Relaxed structures: Ba3ZrTi2O9

In Ba3ZrTi2O9, every Ti atom was replaced by Sn, Hf or Pb. Each began in the structure of Ba3ZrTi2O9, and the atoms and the lattice relaxed within its symmetry.

Ba3ZrPb2O9 (P-3m1), held on the lattice of Ba3ZrTi2O9, relaxed in PBEsol:
{"group": "P-3m1", "cell": {"a": 5.707, "c": 7.0}, "sites": [["Ba", "1b", 0, 0, 0.5], ["Ba", "2d", "1/3", "2/3", 0.1701], ["O", "3f", 0, 0.5, 0.5], ["O", "6i", 0.1637, 0.3274, 0.8367], ["Pb", "2d", "1/3", "2/3", 0.6714], ["Zr", "1a", 0, 0, 0]]}
